Relaxed structures: TaNb3N4

Biaxial strain was applied to TaNb3N4 in the (001) plane. Positive strain is tensile. Indices refer to the conventional cell of the ordered crystal (Imm2). On the hexagonal axes of the simpler crystal in which Nb and Ta aren't told apart, (001) is of the type {10-10}. The atoms and the rest of the lattice relaxed, so that the only stress is the imposed one.

TaNb3N4 (Imm2), -2.4% biaxial strain in the (001) plane, relaxed in PBEsol (VASP):
{"group": "Imm2", "cell": {"a": 2.884, "b": 10.773, "c": 5.201}, "sites": [["N", "4d", 0, 0.1244, 0.0026], ["N", "4d", 0, 0.3748, 0.9974], ["Nb", "2a", 0, 0, 0.6685], ["Nb", "4d", 0, 0.2509, 0.3302], ["Ta", "2b", 0, 0.5, 0.671]]}

TaNb3N4 (Imm2), -1.2% biaxial strain in the (001) plane, relaxed in PBEsol (VASP):
{"group": "Imm2", "cell": {"a": 2.919, "b": 10.905, "c": 5.158}, "sites": [["N", "4d", 0, 0.1244, 0.0025], ["N", "4d", 0, 0.3749, 0.9975], ["Nb", "2a", 0, 0, 0.6669], ["Nb", "4d", 0, 0.2508, 0.3319], ["Ta", "2b", 0, 0.5, 0.6693]]}

TaNb3N4 (Imm2), +1.2% biaxial strain in the (001) plane, relaxed in PBEsol (VASP):
{"group": "Imm2", "cell": {"a": 2.99, "b": 11.17, "c": 5.081}, "sites": [["N", "4d", 0, 0.1243, 0.9974], ["N", "4d", 0, 0.3749, 0.0025], ["Nb", "2a", 0, 0, 0.3353], ["Nb", "4d", 0, 0.2506, 0.6658], ["Ta", "2b", 0, 0.5, 0.3332]]}

TaNb3N4 (Imm2), +2.4% biaxial strain in the (001) plane, relaxed in PBEsol (VASP):
{"group": "Imm2", "cell": {"a": 3.026, "b": 11.302, "c": 5.042}, "sites": [["N", "4d", 0, 0.1243, 0.0026], ["N", "4d", 0, 0.3749, 0.9975], ["Nb", "2a", 0, 0, 0.664], ["Nb", "4d", 0, 0.2506, 0.3349], ["Ta", "2b", 0, 0.5, 0.666]]}

TaNb3N4 (Imm2), +2.4% biaxial strain in the (001) plane, other dimensions held, relaxed in PBEsol (VASP):
{"group": "Imm2", "cell": {"a": 3.026, "b": 11.302, "c": 5.119}, "sites": [["N", "4d", 0, 0.1242, 0.0028], ["N", "4d", 0, 0.375, 0.9972], ["Nb", "2a", 0, 0, 0.6648], ["Nb", "4d", 0, 0.2506, 0.334], ["Ta", "2b", 0, 0.5, 0.6671]]}
